Relaxed structures: SnSe

In a sheet of SnSe, every Se atom was replaced by S or Te. Each began in the structure of SnSe, and the atoms and the in-plane lattice relaxed within its symmetry.

A sheet of SnSe, relaxed in LDA (VASP):
4
Lattice="4.1947 0 0 0 4.1947 0 0 0 16.0409" pbc="T T F"
Se 3.146 1.834 6.679
Sn 1.049 3.931 6.681
Sn 3.146 1.834 9.36
Se 1.049 3.931 9.362

A sheet of SnS, relaxed in LDA (VASP):
4
Lattice="4.007 0 0 0 4.0364 0 0 0 15.6734" pbc="T T F"
Sn 1.002 3.723 6.413
S 3.005 1.825 6.718
S 1.002 3.843 8.956
Sn 3.005 1.705 9.261

A sheet of SnTe, relaxed in LDA (VASP):
4
Lattice="4.4371 0 0 0 4.4328 0 0 0 16.0203" pbc="T T F"
Te 3.328 1.946 6.44
Sn 1.109 4.147 6.697
Sn 3.328 1.93 9.324
Te 1.109 4.162 9.581

A sheet of SnS, held on the lattice of SnSe, relaxed in LDA (VASP):
4
Lattice="4.1936 0 0 0 4.1952 0 0 0 16.0409" pbc="T T F"
Sn 1.048 3.772 6.665
S 3.145 1.994 6.859
S 1.048 4.091 9.182
Sn 3.145 1.675 9.376
